Relaxed structures: KTiS2

One point defect at a time was put into KTiS2: S vacancy (site 2 of 2); K vacancy; Ti vacancy. The perfect cell has 28 atoms. Its lattice was held, and the atoms relaxed.

KTiS2 (R3m), relaxed in r2SCAN:
{"group": "R3m", "cell": {"a": 3.587, "c": 22.161}, "sites": [["K", "3a", 0, 0, 0.0004], ["S", "3a", 0, 0, 0.2281], ["S", "3a", 0, 0, 0.4353], ["Ti", "3a", 0, 0, 0.8314]]}

KTiS2 (R3m), relaxed in PBEsol:
{"group": "R3m", "cell": {"a": 3.527, "c": 22.034}, "sites": [["K", "3a", 0, 0, 0.9994], ["S", "3a", 0, 0, 0.5652], ["S", "3a", 0, 0, 0.7714], ["Ti", "3a", 0, 0, 0.1686]]}

KTiS2 (R3m), relaxed in r2SCAN+D3(BJ):
{"group": "R3m", "cell": {"a": 3.557, "c": 22.033}, "sites": [["K", "3a", 0, 0, 0.9996], ["S", "3a", 0, 0, 0.5652], ["S", "3a", 0, 0, 0.7714], ["Ti", "3a", 0, 0, 0.1686]]}

A neutral S vacancy (site 2 of 2) in KTiS2 (R3m), 28-atom cell, relaxed in r2SCAN:
{"group": "R3", "cell": {"a": 9.491, "c": 22.161}, "sites": [["K", "3a", 0, 0, 0.0021], ["K", "9b", 0.0573, 0.8101, 0.6657], ["K", "9b", 0.147, 0.4249, 0.0029], ["S", "3a", 0, 0, 0.4366], ["S", "9b", 0.0447, 0.8162, 0.1091], ["S", "9b", 0.0545, 0.8125, 0.8949], ["S", "9b", 0.1421, 0.4254, 0.2299], ["S", "9b", 0.1589, 0.4299, 0.4296], ["Ti", "3a", 0, 0, 0.8301], ["Ti", "9b", 0.0608, 0.8146, 0.4987], ["Ti", "9b", 0.1034, 0.3885, 0.8257]]}

A neutral S vacancy (site 2 of 2) in KTiS2 (R3m), 28-atom cell, relaxed in PBEsol:
{"group": "R3", "cell": {"a": 9.331, "c": 22.034}, "sites": [["K", "3a", 0, 0, 0.0024], ["K", "9b", 0.0559, 0.8105, 0.6654], ["K", "9b", 0.1466, 0.4276, 0.0029], ["S", "3a", 0, 0, 0.4372], ["S", "9b", 0.046, 0.8164, 0.1074], ["S", "9b", 0.0535, 0.8129, 0.8965], ["S", "9b", 0.1418, 0.4257, 0.2293], ["S", "9b", 0.1576, 0.4309, 0.4298], ["Ti", "3a", 0, 0, 0.8307], ["Ti", "9b", 0.0556, 0.8075, 0.4984], ["Ti", "9b", 0.1099, 0.3903, 0.8264]]}

A neutral S vacancy (site 2 of 2) in KTiS2 (R3m), 28-atom cell, relaxed in r2SCAN+D3(BJ):
{"group": "R3", "cell": {"a": 9.411, "c": 22.033}, "sites": [["K", "3a", 0, 0, 0.9981], ["K", "9b", 0.0551, 0.2401, 0.6643], ["K", "9b", 0.1435, 0.7246, 0.0008], ["S", "3a", 0, 0, 0.5636], ["S", "9b", 0.0508, 0.2416, 0.4362], ["S", "9b", 0.0622, 0.2371, 0.2373], ["S", "9b", 0.1456, 0.7212, 0.7713], ["S", "9b", 0.1492, 0.7113, 0.5582], ["Ti", "3a", 0, 0, 0.1699], ["Ti", "9b", 0.048, 0.2769, 0.8409], ["Ti", "9b", 0.1479, 0.727, 0.1677]]}

A neutral K vacancy in KTiS2 (R3m), 28-atom cell, relaxed in r2SCAN:
{"group": "R3", "cell": {"a": 9.491, "c": 22.161}, "sites": [["K", "9b", 0.0582, 0.8054, 0.6669], ["K", "9b", 0.1378, 0.412, 0.0004], ["S", "3a", 0, 0, 0.2302], ["S", "3a", 0, 0, 0.434], ["S", "9b", 0.0464, 0.8102, 0.8933], ["S", "9b", 0.0469, 0.8125, 0.1036], ["S", "9b", 0.1433, 0.4281, 0.4352], ["S", "9b", 0.1442, 0.4294, 0.2278], ["Ti", "3a", 0, 0, 0.8316], ["Ti", "9b", 0.0471, 0.8089, 0.4975], ["Ti", "9b", 0.1453, 0.4301, 0.8322]]}

A neutral K vacancy in KTiS2 (R3m), 28-atom cell, relaxed in PBEsol:
{"group": "R3", "cell": {"a": 9.331, "c": 22.034}, "sites": [["K", "9b", 0.058, 0.8054, 0.6671], ["K", "9b", 0.1381, 0.4123, 0.0005], ["S", "3a", 0, 0, 0.2306], ["S", "3a", 0, 0, 0.4335], ["S", "9b", 0.0462, 0.8105, 0.8939], ["S", "9b", 0.0467, 0.8132, 0.1028], ["S", "9b", 0.1432, 0.4279, 0.4347], ["S", "9b", 0.1441, 0.4297, 0.2284], ["Ti", "3a", 0, 0, 0.8312], ["Ti", "9b", 0.046, 0.8079, 0.4974], ["Ti", "9b", 0.1442, 0.4293, 0.8323]]}

A neutral K vacancy in KTiS2 (R3m), 28-atom cell, relaxed in r2SCAN+D3(BJ):
{"group": "R3", "cell": {"a": 9.411, "c": 22.033}, "sites": [["K", "9b", 0.059, 0.2547, 0.6663], ["K", "9b", 0.1386, 0.7244, 0.9997], ["S", "3a", 0, 0, 0.5667], ["S", "3a", 0, 0, 0.7691], ["S", "9b", 0.0481, 0.2372, 0.4383], ["S", "9b", 0.0485, 0.2385, 0.2319], ["S", "9b", 0.1438, 0.7128, 0.7728], ["S", "9b", 0.1463, 0.7135, 0.5637], ["Ti", "3a", 0, 0, 0.1684], ["Ti", "9b", 0.0487, 0.2367, 0.8344], ["Ti", "9b", 0.1423, 0.7137, 0.1693]]}

A neutral Ti vacancy in KTiS2 (R3m), 28-atom cell, relaxed in r2SCAN:
{"group": "R3", "cell": {"a": 9.491, "c": 22.161}, "sites": [["K", "3a", 0, 0, 0.8499], ["K", "9b", 0.0479, 0.8134, 0.5259], ["K", "9b", 0.1507, 0.4364, 0.8573], ["S", "3a", 0, 0, 0.0801], ["S", "3a", 0, 0, 0.2976], ["S", "9b", 0.0451, 0.8107, 0.9595], ["S", "9b", 0.0524, 0.7949, 0.7537], ["S", "9b", 0.1352, 0.4165, 0.2924], ["S", "9b", 0.1413, 0.4312, 0.0843], ["Ti", "9b", 0.0487, 0.7962, 0.3549], ["Ti", "9b", 0.131, 0.4148, 0.689]]}

A neutral Ti vacancy in KTiS2 (R3m), 28-atom cell, relaxed in PBEsol:
{"group": "R3", "cell": {"a": 9.331, "c": 22.034}, "sites": [["K", "3a", 0, 0, 0.4223], ["K", "9b", 0.0484, 0.8124, 0.0971], ["K", "9b", 0.1487, 0.4355, 0.4288], ["S", "3a", 0, 0, 0.6521], ["S", "3a", 0, 0, 0.8683], ["S", "9b", 0.0457, 0.8117, 0.5305], ["S", "9b", 0.0522, 0.7971, 0.3254], ["S", "9b", 0.1381, 0.4201, 0.8637], ["S", "9b", 0.1426, 0.4318, 0.6561], ["Ti", "9b", 0.0487, 0.7967, 0.9261], ["Ti", "9b", 0.1313, 0.4153, 0.2604]]}

A neutral Ti vacancy in KTiS2 (R3m), 28-atom cell, relaxed in r2SCAN+D3(BJ):
{"group": "R3", "cell": {"a": 9.411, "c": 22.033}, "sites": [["K", "3a", 0, 0, 0.5779], ["K", "9b", 0.047, 0.2304, 0.238], ["K", "9b", 0.1465, 0.7147, 0.5696], ["S", "3a", 0, 0, 0.1316], ["S", "3a", 0, 0, 0.3478], ["S", "9b", 0.0439, 0.2354, 0.0105], ["S", "9b", 0.0514, 0.2478, 0.803], ["S", "9b", 0.1302, 0.7186, 0.3413], ["S", "9b", 0.1444, 0.7122, 0.1362], ["Ti", "9b", 0.05, 0.252, 0.4063], ["Ti", "9b", 0.1298, 0.7158, 0.7404]]}
